Relaxed structures: SrAgAs

Films of SrAgAs with (11-20) faces were cut to different thicknesses. Each has the bulk's composition, and bare surfaces. The in-plane lattice was held at the bulk's, and all atoms relaxed.

The (11-20) surface of SrAgAs (P63/mmc), 4.4 Å film, relaxed in LDA (VASP):
12
Lattice="8.1664 0 0 0 7.6983 0 0 0 15.2196" pbc="T T F"
Ag 2.042 1.057 6.507
Ag 6.125 6.642 6.507
As 6.125 1.464 6.567
As 2.042 6.234 6.567
Sr 0 3.849 6.699
Sr 4.083 3.849 6.699
Sr 0 0 8.52
Sr 4.083 0 8.52
As 2.042 2.385 8.652
Ag 6.125 2.792 8.713
Ag 2.042 4.906 8.713
As 6.125 5.313 8.652

The (11-20) surface of SrAgAs (P63/mmc), 6.7 Å film, relaxed in LDA (VASP):
18
Lattice="8.1664 0 0 0 7.6983 0 0 0 17.4393" pbc="T T F"
As 6.125 1.516 6.344
As 2.042 6.183 6.344
Sr 0 3.849 6.618
Sr 4.083 3.849 6.618
Ag 2.042 0.957 6.701
Ag 6.125 6.742 6.701
Sr 0 0 8.72
Sr 4.083 0 8.72
Ag 6.125 2.429 8.72
As 2.042 2.624 8.72
As 6.125 5.074 8.72
Ag 2.042 5.27 8.72
Ag 2.042 0.957 10.738
Ag 6.125 6.742 10.738
Sr 0 3.849 10.822
Sr 4.083 3.849 10.822
As 6.125 1.516 11.095
As 2.042 6.183 11.095

The (11-20) surface of SrAgAs (P63/mmc), 8.9 Å film, relaxed in LDA (VASP):
24
Lattice="8.1664 0 0 0 7.6983 0 0 0 19.6589" pbc="T T F"
As 6.125 1.51 6.461
As 2.042 6.189 6.461
Sr 0 3.849 6.634
Sr 4.083 3.849 6.634
Ag 2.042 0.966 6.658
Ag 6.125 6.732 6.658
As 2.042 2.589 8.628
As 6.125 5.109 8.628
Sr 0 0 8.71
Sr 4.083 0 8.71
Ag 6.125 2.513 8.801
Ag 2.042 5.185 8.801
Ag 2.042 1.336 10.858
Sr 0 3.849 10.949
Sr 4.083 3.849 10.949
Ag 6.125 6.362 10.858
As 6.125 1.26 11.031
As 2.042 6.439 11.031
Sr 0 0 13.025
Sr 4.083 0 13.025
Ag 6.125 2.883 13.001
Ag 2.042 4.815 13.001
As 2.042 2.339 13.198
As 6.125 5.359 13.198
